Relaxed structures: Se

The amount of I in Se was varied, by putting it in place of one Se atom in cells of 32, 16 and 8 atoms. In each cell the atoms and the lattice relaxed.

Se (Pbam), relaxed in PBEsol (VASP):
{"group": "Pbam", "cell": {"a": 4.07, "b": 7.9, "c": 2.775}, "sites": [["Se", "4h", 0.2002, 0.88, 0.5]]}

Se (Pbam), relaxed in WC (Quantum ESPRESSO):
{"group": "Pbam", "cell": {"a": 4.079, "b": 7.909, "c": 2.775}, "sites": [["Se", "4h", 0.1997, 0.88, 0.5]]}

I substituting for Se in Se (Pbam), 3.12% I, relaxed in PBEsol (VASP):
32
Lattice="-5.4403 0.01 -8.2938 5.4403 0.01 -8.2938 5.4403 -8.3809 0.0099" pbc="T T T"
Se 1.36 -2.433 -14.429
Se 4.072 -6.597 -14.346
Se 6.8 -8.312 -12.592
Se 4.077 -8.092 -12.413
Se 1.36 -3.916 -12.38
Se 4.087 -3.861 -12.412
I 6.8 -6.017 -10.233
Se 1.36 -5.879 -10.224
Se 3.983 -5.913 -10.176
Se -1.361 -1.779 -10.243
Se 1.36 -1.803 -10.237
Se 4.081 -1.779 -10.243
Se 1.36 -0.368 -8.254
Se -4.08 -0.255 -8.336
Se -1.363 -0.312 -8.273
Se 4.083 -0.312 -8.273
Se -1.335 -4.418 -8.193
Se 1.36 -4.44 -8.222
Se 4.055 -4.418 -8.193
Se 6.8 -4.203 -7.964
Se 1.36 -6.681 -6.109
Se 4.088 -6.607 -6.052
Se -1.331 -2.397 -6.1
Se 1.36 -2.391 -6.136
Se 4.051 -2.397 -6.1
Se 6.8 -6.592 -6.042
Se 1.36 -3.864 -4.199
Se 4.084 -8.102 -4.12
Se 6.8 -8.085 -4.112
Se 4.073 -3.871 -4.118
Se 1.36 -1.758 -1.98
Se 4.177 -5.923 -1.882

I substituting for Se in Se (Pbam), 6.25% I, relaxed in PBEsol (VASP):
16
Lattice="-5.5741 4.109 -0.0482 5.5741 4.109 -0.0482 0 -4.0141 -8.1919" pbc="T T T"
Se 1.394 -0.173 -8.09
Se -1.305 -0.068 -8.147
Se 4.092 -0.068 -8.147
Se -4.181 0.092 -7.965
Se -4.181 1.713 -6.097
Se -1.318 1.786 -6.073
Se 4.105 1.786 -6.073
Se 1.394 1.873 -6.081
Se 1.394 4.175 -4.26
Se 1.394 0.305 -4.185
Se -1.413 4.343 -4.17
Se -1.374 0.234 -4.121
I -4.181 2.333 -2.015
Se -1.228 2.446 -1.991
Se 1.394 2.366 -1.965
Se 4.015 2.446 -1.991

I substituting for Se in Se (Pbam), 12.5% I, relaxed in PBEsol (VASP):
8
Lattice="-2.6869 5.4537 0.0759 -2.6869 -5.4537 -0.0759 2.6869 0.1189 7.8051" pbc="T T T"
Se -1.343 -0.135 0.182
Se -1.343 -3.721 1.773
Se -1.343 1.747 2.114
Se -1.343 5.471 3.972
Se -1.343 0.518 4.169
I -1.343 -2.263 5.957
Se -1.343 3.906 6.03
Se -1.343 0.416 7.723
